Relaxed structures: Mg4Zn4S7Se

Biaxial strain was applied to Mg4Zn4S7Se in the (10-10) plane. Positive strain is tensile. Indices refer to the conventional cell of the ordered crystal (P3m1). The atoms and the rest of the lattice relaxed, so that the only stress is the imposed one.

Mg4Zn4S7Se (P3m1), relaxed in PBEsol (VASP):
{"group": "P3m1", "cell": {"a": 3.906, "c": 25.716}, "sites": [["Mg", "1a", 0, 0, 0.9908], ["Mg", "1b", "1/3", "2/3", 0.1317], ["Mg", "1b", "1/3", "2/3", 0.626], ["Mg", "1c", "2/3", "1/3", 0.3788], ["S", "1a", 0, 0, 0.3454], ["S", "1a", 0, 0, 0.5927], ["S", "1a", 0, 0, 0.8397], ["S", "1b", "1/3", "2/3", 0.227], ["S", "1b", "1/3", "2/3", 0.7213], ["S", "1c", "2/3", "1/3", 0.4741], ["S", "1c", "2/3", "1/3", 0.9578], ["Se", "1a", 0, 0, 0.0903], ["Zn", "1a", 0, 0, 0.2551], ["Zn", "1a", 0, 0, 0.5024], ["Zn", "1a", 0, 0, 0.7494], ["Zn", "1c", "2/3", "1/3", 0.8676]]}

Mg4Zn4S7Se (P3m1), -3% biaxial strain in the (10-10) plane, relaxed in HSE06 (VASP):
{"group": "Cm", "cell": {"a": 7.018, "b": 3.822, "c": 25.056, "beta": 90.06}, "sites": [["Mg", "2a", 0.0064, 0, 0.9908], ["Mg", "2a", 0.1736, 0.5, 0.3775], ["Mg", "2a", 0.3247, 0, 0.1304], ["Mg", "2a", 0.3271, 0, 0.6246], ["S", "2a", 0.002, 0, 0.5939], ["S", "2a", 0.181, 0.5, 0.4739], ["S", "2a", 0.1813, 0.5, 0.9607], ["S", "2a", 0.3186, 0, 0.2267], ["S", "2a", 0.3207, 0, 0.721], ["S", "2a", 0.4985, 0.5, 0.3467], ["S", "2a", 0.4997, 0.5, 0.8409], ["Se", "2a", 0, 0, 0.0916], ["Zn", "2a", 0.0081, 0, 0.5012], ["Zn", "2a", 0.1728, 0.5, 0.8681], ["Zn", "2a", 0.4917, 0.5, 0.254], ["Zn", "2a", 0.4938, 0.5, 0.7481]]}

Mg4Zn4S7Se (P3m1), -3% biaxial strain in the (10-10) plane, relaxed in PBEsol (VASP):
{"group": "Cm", "cell": {"a": 6.967, "b": 3.789, "c": 24.945, "beta": 90.07}, "sites": [["Mg", "2a", 0.007, 0, 0.99], ["Mg", "2a", 0.1741, 0.5, 0.3781], ["Mg", "2a", 0.3248, 0, 0.1312], ["Mg", "2a", 0.3272, 0, 0.6252], ["S", "2a", 0.0026, 0, 0.5935], ["S", "2a", 0.1823, 0.5, 0.9589], ["S", "2a", 0.1826, 0.5, 0.4748], ["S", "2a", 0.3176, 0, 0.2278], ["S", "2a", 0.319, 0, 0.7218], ["S", "2a", 0.4986, 0.5, 0.3465], ["S", "2a", 0.4987, 0.5, 0.8403], ["Se", "2a", 0.0005, 0, 0.0909], ["Zn", "2a", 0.0094, 0, 0.5015], ["Zn", "2a", 0.1721, 0.5, 0.8669], ["Zn", "2a", 0.491, 0.5, 0.2544], ["Zn", "2a", 0.4925, 0.5, 0.7482]]}

Mg4Zn4S7Se (P3m1), -3% biaxial strain in the (10-10) plane, relaxed in r2SCAN (VASP):
{"group": "Cm", "cell": {"a": 6.988, "b": 3.804, "c": 24.981, "beta": 90.07}, "sites": [["Mg", "2a", 0.0068, 0, 0.9907], ["Mg", "2a", 0.1736, 0.5, 0.3775], ["Mg", "2a", 0.3245, 0, 0.1307], ["Mg", "2a", 0.3267, 0, 0.6248], ["S", "2a", 0.0006, 0, 0.8408], ["S", "2a", 0.0017, 0, 0.5936], ["S", "2a", 0.1808, 0.5, 0.474], ["S", "2a", 0.1819, 0.5, 0.9602], ["S", "2a", 0.318, 0, 0.227], ["S", "2a", 0.3204, 0, 0.7214], ["S", "2a", 0.4983, 0.5, 0.3464], ["Se", "2a", 0.4999, 0.5, 0.0915], ["Zn", "2a", 0.0078, 0, 0.5012], ["Zn", "2a", 0.174, 0.5, 0.8679], ["Zn", "2a", 0.4912, 0.5, 0.254], ["Zn", "2a", 0.4937, 0.5, 0.7483]]}

Mg4Zn4S7Se (P3m1), -1.5% biaxial strain in the (10-10) plane, relaxed in HSE06 (VASP):
{"group": "Cm", "cell": {"a": 6.92, "b": 3.881, "c": 25.443, "beta": 90.03}, "sites": [["Mg", "2a", 0.0031, 0, 0.9912], ["Mg", "2a", 0.1701, 0.5, 0.3778], ["Mg", "2a", 0.3291, 0, 0.1308], ["Mg", "2a", 0.3303, 0, 0.6251], ["S", "2a", 0.0011, 0, 0.5934], ["S", "2a", 0.1731, 0.5, 0.4735], ["S", "2a", 0.1739, 0.5, 0.9601], ["S", "2a", 0.3262, 0, 0.2263], ["S", "2a", 0.3273, 0, 0.7207], ["S", "2a", 0.4992, 0.5, 0.3462], ["S", "2a", 0.4999, 0.5, 0.8405], ["Se", "2a", 0.0002, 0, 0.0913], ["Zn", "2a", 0.0033, 0, 0.5016], ["Zn", "2a", 0.1698, 0.5, 0.8684], ["Zn", "2a", 0.4961, 0.5, 0.2544], ["Zn", "2a", 0.4973, 0.5, 0.7487]]}

Mg4Zn4S7Se (P3m1), -1.5% biaxial strain in the (10-10) plane, relaxed in PBEsol (VASP):
{"group": "Cm", "cell": {"a": 6.864, "b": 3.847, "c": 25.33, "beta": 90.04}, "sites": [["Mg", "2a", 0.0032, 0, 0.9905], ["Mg", "2a", 0.1706, 0.5, 0.3785], ["Mg", "2a", 0.3293, 0, 0.1315], ["Mg", "2a", 0.3297, 0, 0.6256], ["S", "2a", 0.0007, 0, 0.593], ["S", "2a", 0.1739, 0.5, 0.4744], ["S", "2a", 0.1742, 0.5, 0.9583], ["S", "2a", 0.3262, 0, 0.7215], ["S", "2a", 0.3263, 0, 0.2274], ["S", "2a", 0.4995, 0.5, 0.3459], ["S", "2a", 0.4995, 0.5, 0.84], ["Se", "2a", 0.0005, 0, 0.0906], ["Zn", "2a", 0.0039, 0, 0.5019], ["Zn", "2a", 0.1697, 0.5, 0.8672], ["Zn", "2a", 0.4964, 0.5, 0.7488], ["Zn", "2a", 0.4964, 0.5, 0.2548]]}

Mg4Zn4S7Se (P3m1), -1.5% biaxial strain in the (10-10) plane, relaxed in r2SCAN (VASP):
{"group": "Cm", "cell": {"a": 6.888, "b": 3.863, "c": 25.368, "beta": 90.02}, "sites": [["Mg", "2a", 0.0031, 0, 0.991], ["Mg", "2a", 0.1706, 0.5, 0.378], ["Mg", "2a", 0.3294, 0, 0.1309], ["Mg", "2a", 0.3297, 0, 0.6253], ["S", "2a", 0.0005, 0, 0.5932], ["S", "2a", 0.1727, 0.5, 0.4738], ["S", "2a", 0.174, 0.5, 0.9594], ["S", "2a", 0.3271, 0, 0.7211], ["S", "2a", 0.3271, 0, 0.2266], ["S", "2a", 0.4995, 0.5, 0.8403], ["S", "2a", 0.4997, 0.5, 0.346], ["Se", "2a", 0.0005, 0, 0.0911], ["Zn", "2a", 0.0027, 0, 0.5018], ["Zn", "2a", 0.1693, 0.5, 0.868], ["Zn", "2a", 0.497, 0.5, 0.7489], ["Zn", "2a", 0.4972, 0.5, 0.2545]]}

Mg4Zn4S7Se (P3m1), +1.5% biaxial strain in the (10-10) plane, relaxed in HSE06 (VASP):
{"group": "Cm", "cell": {"a": 6.736, "b": 3.999, "c": 26.218, "beta": 90.04}, "sites": [["Mg", "2a", 0.0034, 0, 0.9918], ["Mg", "2a", 0.1629, 0.5, 0.1312], ["Mg", "2a", 0.1633, 0.5, 0.6256], ["Mg", "2a", 0.336, 0, 0.3784], ["S", "2a", 0.0004, 0, 0.8399], ["S", "2a", 0.0006, 0, 0.5927], ["S", "2a", 0.1599, 0.5, 0.2258], ["S", "2a", 0.1613, 0.5, 0.7202], ["S", "2a", 0.3389, 0, 0.473], ["S", "2a", 0.3408, 0, 0.9592], ["S", "2a", 0.4985, 0.5, 0.3455], ["Se", "2a", 0.0006, 0, 0.0909], ["Zn", "2a", 0.0026, 0, 0.5024], ["Zn", "2a", 0.3368, 0, 0.8689], ["Zn", "2a", 0.4962, 0.5, 0.2551], ["Zn", "2a", 0.4977, 0.5, 0.7495]]}

Mg4Zn4S7Se (P3m1), +1.5% biaxial strain in the (10-10) plane, relaxed in PBEsol (VASP):
{"group": "Cm", "cell": {"a": 6.672, "b": 3.965, "c": 26.102, "beta": 90.04}, "sites": [["Mg", "2a", 0.0031, 0, 0.991], ["Mg", "2a", 0.1628, 0.5, 0.1319], ["Mg", "2a", 0.1631, 0.5, 0.6262], ["Mg", "2a", 0.3368, 0, 0.379], ["S", "2a", 0.0008, 0, 0.5923], ["S", "2a", 0.1595, 0.5, 0.2267], ["S", "2a", 0.1604, 0.5, 0.721], ["S", "2a", 0.34, 0, 0.4739], ["S", "2a", 0.3409, 0, 0.9573], ["S", "2a", 0.499, 0.5, 0.3451], ["S", "2a", 0.4998, 0.5, 0.8393], ["Se", "2a", 0.0008, 0, 0.0902], ["Zn", "2a", 0.0034, 0, 0.5028], ["Zn", "2a", 0.3364, 0, 0.8678], ["Zn", "2a", 0.4961, 0.5, 0.2556], ["Zn", "2a", 0.4971, 0.5, 0.7498]]}

Mg4Zn4S7Se (P3m1), +1.5% biaxial strain in the (10-10) plane, relaxed in r2SCAN (VASP):
{"group": "Cm", "cell": {"a": 6.704, "b": 3.981, "c": 26.14, "beta": 90.05}, "sites": [["Mg", "2a", 0.0037, 0, 0.9916], ["Mg", "2a", 0.1621, 0.5, 0.1313], ["Mg", "2a", 0.1624, 0.5, 0.6259], ["Mg", "2a", 0.3359, 0, 0.3785], ["S", "2a", 0.0017, 0, 0.8397], ["S", "2a", 0.1601, 0.5, 0.226], ["S", "2a", 0.1612, 0.5, 0.7206], ["S", "2a", 0.3385, 0, 0.4733], ["S", "2a", 0.3413, 0, 0.9585], ["S", "2a", 0.4984, 0.5, 0.3452], ["S", "2a", 0.4998, 0.5, 0.5925], ["Se", "2a", 0.4998, 0.5, 0.0906], ["Zn", "2a", 0.0022, 0, 0.5026], ["Zn", "2a", 0.3385, 0, 0.8686], ["Zn", "2a", 0.4968, 0.5, 0.2552], ["Zn", "2a", 0.4978, 0.5, 0.7498]]}

Mg4Zn4S7Se (P3m1), +3% biaxial strain in the (10-10) plane, relaxed in HSE06 (VASP):
{"group": "Cm", "cell": {"a": 6.651, "b": 4.058, "c": 26.606, "beta": 90.06}, "sites": [["Mg", "2a", 0.0048, 0, 0.992], ["Mg", "2a", 0.1587, 0.5, 0.1314], ["Mg", "2a", 0.1616, 0.5, 0.6257], ["Mg", "2a", 0.34, 0, 0.3785], ["S", "2a", 0.0031, 0, 0.5924], ["S", "2a", 0.1532, 0.5, 0.2256], ["S", "2a", 0.1549, 0.5, 0.7199], ["S", "2a", 0.3462, 0, 0.9589], ["S", "2a", 0.3473, 0, 0.4727], ["S", "2a", 0.4983, 0.5, 0.3452], ["S", "2a", 0.4986, 0.5, 0.8396], ["Se", "2a", 0.0008, 0, 0.0908], ["Zn", "2a", 0.0085, 0, 0.5026], ["Zn", "2a", 0.3376, 0, 0.8692], ["Zn", "2a", 0.4923, 0.5, 0.2555], ["Zn", "2a", 0.494, 0.5, 0.7498]]}

Mg4Zn4S7Se (P3m1), +3% biaxial strain in the (10-10) plane, relaxed in PBEsol (VASP):
{"group": "Cm", "cell": {"a": 6.583, "b": 4.023, "c": 26.488, "beta": 90.07}, "sites": [["Mg", "2a", 0.159, 0.5, 0.6208], ["Mg", "2a", 0.34, 0, 0.3737], ["Mg", "2a", 0.3404, 0, 0.8679], ["Mg", "2a", 0.4945, 0.5, 0.0088], ["S", "2a", 0.0014, 0, 0.6552], ["S", "2a", 0.002, 0, 0.1609], ["S", "2a", 0.1523, 0.5, 0.5263], ["S", "2a", 0.1524, 0.5, 0.043], ["S", "2a", 0.3467, 0, 0.7735], ["S", "2a", 0.3472, 0, 0.2792], ["S", "2a", 0.4978, 0.5, 0.4081], ["Se", "2a", 0.4977, 0.5, 0.91], ["Zn", "2a", 0.007, 0, 0.744], ["Zn", "2a", 0.0075, 0, 0.2498], ["Zn", "2a", 0.1622, 0.5, 0.1319], ["Zn", "2a", 0.4918, 0.5, 0.4969]]}

Mg4Zn4S7Se (P3m1), +3% biaxial strain in the (10-10) plane, relaxed in r2SCAN (VASP):
{"group": "Cm", "cell": {"a": 6.62, "b": 4.04, "c": 26.527, "beta": 90.09}, "sites": [["Mg", "2a", 0.006, 0, 0.9918], ["Mg", "2a", 0.1583, 0.5, 0.1314], ["Mg", "2a", 0.1617, 0.5, 0.6261], ["Mg", "2a", 0.3398, 0, 0.3786], ["S", "2a", 0.0033, 0, 0.5922], ["S", "2a", 0.1513, 0.5, 0.2257], ["S", "2a", 0.1535, 0.5, 0.7205], ["S", "2a", 0.3476, 0, 0.9583], ["S", "2a", 0.3483, 0, 0.473], ["S", "2a", 0.4978, 0.5, 0.3448], ["S", "2a", 0.4999, 0.5, 0.8396], ["Se", "2a", 0.0005, 0, 0.0904], ["Zn", "2a", 0.0095, 0, 0.5029], ["Zn", "2a", 0.3396, 0, 0.869], ["Zn", "2a", 0.4903, 0.5, 0.2555], ["Zn", "2a", 0.4924, 0.5, 0.7503]]}

Mg4Zn4S7Se (P3m1), +3% biaxial strain in the (10-10) plane, other dimensions held, relaxed in HSE06 (VASP):
{"group": "Cm", "cell": {"a": 6.825, "b": 4.058, "c": 26.606, "beta": 90.0}, "sites": [["Mg", "2a", 0.0023, 0, 0.9916], ["Mg", "2a", 0.1628, 0.5, 0.1311], ["Mg", "2a", 0.1641, 0.5, 0.6254], ["Mg", "2a", 0.3366, 0, 0.3782], ["S", "2a", 0.0015, 0, 0.5927], ["S", "2a", 0.1603, 0.5, 0.2258], ["S", "2a", 0.1609, 0.5, 0.7202], ["S", "2a", 0.3397, 0, 0.9592], ["S", "2a", 0.3402, 0, 0.473], ["S", "2a", 0.4992, 0.5, 0.3455], ["S", "2a", 0.4993, 0.5, 0.8398], ["Se", "2a", 0.0006, 0, 0.0911], ["Zn", "2a", 0.0045, 0, 0.5025], ["Zn", "2a", 0.3351, 0, 0.869], ["Zn", "2a", 0.496, 0.5, 0.2553], ["Zn", "2a", 0.4967, 0.5, 0.7496]]}

Mg4Zn4S7Se (P3m1), +3% biaxial strain in the (10-10) plane, other dimensions held, relaxed in PBEsol (VASP):
{"group": "Cm", "cell": {"a": 6.765, "b": 4.023, "c": 26.488, "beta": 90.0}, "sites": [["Mg", "2a", 0.1633, 0.5, 0.6212], ["Mg", "2a", 0.3367, 0, 0.8683], ["Mg", "2a", 0.3369, 0, 0.3741], ["Mg", "2a", 0.4975, 0.5, 0.0092], ["S", "2a", 0.0003, 0, 0.1606], ["S", "2a", 0.0009, 0, 0.6549], ["S", "2a", 0.1599, 0.5, 0.0427], ["S", "2a", 0.1607, 0.5, 0.5261], ["S", "2a", 0.3392, 0, 0.279], ["S", "2a", 0.3393, 0, 0.7732], ["S", "2a", 0.4993, 0.5, 0.4078], ["Se", "2a", 0.4988, 0.5, 0.9096], ["Zn", "2a", 0.0031, 0, 0.2501], ["Zn", "2a", 0.0032, 0, 0.7442], ["Zn", "2a", 0.1642, 0.5, 0.1321], ["Zn", "2a", 0.4968, 0.5, 0.4971]]}

Mg4Zn4S7Se (P3m1), +3% biaxial strain in the (10-10) plane, other dimensions held, relaxed in r2SCAN (VASP):
{"group": "Cm", "cell": {"a": 6.793, "b": 4.04, "c": 26.527, "beta": 90.0}, "sites": [["Mg", "2a", 0.003, 0, 0.9914], ["Mg", "2a", 0.1627, 0.5, 0.131], ["Mg", "2a", 0.1638, 0.5, 0.6257], ["Mg", "2a", 0.3363, 0, 0.3783], ["S", "2a", 0.0003, 0, 0.8399], ["S", "2a", 0.0013, 0, 0.5925], ["S", "2a", 0.1593, 0.5, 0.2259], ["S", "2a", 0.1602, 0.5, 0.7207], ["S", "2a", 0.3405, 0, 0.9586], ["S", "2a", 0.3406, 0, 0.4732], ["S", "2a", 0.4988, 0.5, 0.3451], ["Se", "2a", 0.0006, 0, 0.0908], ["Zn", "2a", 0.0049, 0, 0.5027], ["Zn", "2a", 0.3366, 0, 0.8689], ["Zn", "2a", 0.495, 0.5, 0.2553], ["Zn", "2a", 0.4959, 0.5, 0.7501]]}
